Relaxed structures: Mo2SeTe3

The amount of As in Mo2SeTe3 was varied, by putting it in place of one Te atom (site 3 of 3) in cells of 24 and 12 atoms. In each cell the atoms and the lattice relaxed.

As substituting for Te (site 3 of 3) in Mo2SeTe3 (P3m1), 8.33% As, relaxed in rev-vdW-DF2 (VASP):
{"group": "P3m1", "cell": {"a": 6.954, "c": 13.427}, "sites": [["As", "1a", 0, 0, 0.6299], ["Mo", "1a", 0, 0, 0.2413], ["Mo", "1b", "1/3", "2/3", 0.749], ["Mo", "3d", 0.3258, 0.1629, 0.7489], ["Mo", "3d", 0.5003, 0.0006, 0.2428], ["Se", "1b", "1/3", "2/3", 0.1238], ["Se", "3d", 0.3343, 0.1672, 0.1232], ["Te", "1a", 0, 0, 0.8897], ["Te", "1b", "1/3", "2/3", 0.3798], ["Te", "3d", 0.0005, 0.5003, 0.8854], ["Te", "3d", 0.3306, 0.1653, 0.3805], ["Te", "3d", 0.5009, 0.0018, 0.6147]]}

As substituting for Te (site 3 of 3) in Mo2SeTe3 (P3m1), 16.7% As, relaxed in rev-vdW-DF2 (VASP):
12
Lattice="0.1192 -1.7343 -3.0026 0.0002 -1.733 3.0018 -26.6887 1.0268 0.5911" pbc="T T T"
Mo -3.424 -2.343 -1.341
Te -25.282 -1.139 -0.65
Te -21.603 -1.012 -0.577
Mo -16.335 -0.826 -0.473
Te -11.514 -0.659 -0.37
As -8.115 -0.568 -0.318
Te -5.304 -2.407 0.623
Se -1.856 -2.286 0.693
Mo -23.48 -1.075 1.388
Te -18.229 -0.889 1.492
Se -14.77 -0.77 1.561
Mo -9.664 -0.598 1.666
